Computed properties of YTaO4 (I41/amd)

YTaO4 was built from YVO4 (I41/amd) by replacing V by Ta.

Method
VASP relaxed the cell in PBEsol, with PBE PAW potentials (O, Y_sv, Ta_pv), a 520 eV cutoff, Gaussian smearing of 0.02 eV. That geometry also served for mBJ (VASP). A copy was also relaxed with the machine-learned potential PET-OMAD-S.

Computing times, on virtual CPUs of a shared server
Method | k-points | One run
PBEsol (VASP) | 5×5×5 | 92 s on 1 CPU
mBJ (VASP) | 5×5×5 | 14 min on 1 CPU
PET-OMAD-S | n/a | under 1 s on 1 CPU
One run is the wall time to compute the 12-atom cell from scratch, at fixed geometry with those k-points, plus any analysis of its bands, orbitals and charges, which differs between methods.

The thermal expansion is from quasi-harmonic theory to first order, for the perfect crystal. Against 85 measured crystals, PBEsol's mean coefficient was typically 8% off in insulators and 12% in metals, mostly too low, and one time in ten a quarter off or more. The phonons were computed in supercells, with k-meshes of their own. The learned potential's expansion is only a rough guide: typically 10% off PBEsol's, and at times a third or more.

Structure
The crystal is tetragonal (I41/amd). Its primitive cell in extended XYZ format, in Å:
12
Lattice="-3.6172 3.6172 3.3158 3.6172 -3.6172 3.3158 3.6172 3.6172 -3.3158" pbc="T T T"
O 5.018 0 0.449
O 0 1.401 2.107
O 3.617 2.216 -1.208
O 2.216 0 0.449
O 3.617 1.401 2.866
O 1.401 0 4.524
O 2.216 3.617 1.208
O 3.617 -1.401 2.866
Ta 0 0 3.316
Ta 3.617 0 1.658
Y 0 0 0
Y 0 3.617 1.658

Properties
Property | Method and value
Band gap (eV) | PBEsol gives 4.36, mBJ gives 5.83
Formation energy (eV/atom) | PBEsol gives −3.221
Volume per atom (Å³) | PBEsol gives 14.46, PET-OMAD-S gives 14.45
Mean linear thermal expansion coefficient at 300 K (10⁻⁶/K) | PBEsol gives 3.35, PET-OMAD-S gives 4.26

In PBEsol the gap is direct; the valence edge is mainly O p.

Experiment
A sample of this composition has been made, with a cell that fits P2/c (Lepple et al., 2020).

Stability
At 0 K, PBEsol finds no imaginary vibration at the zone centre.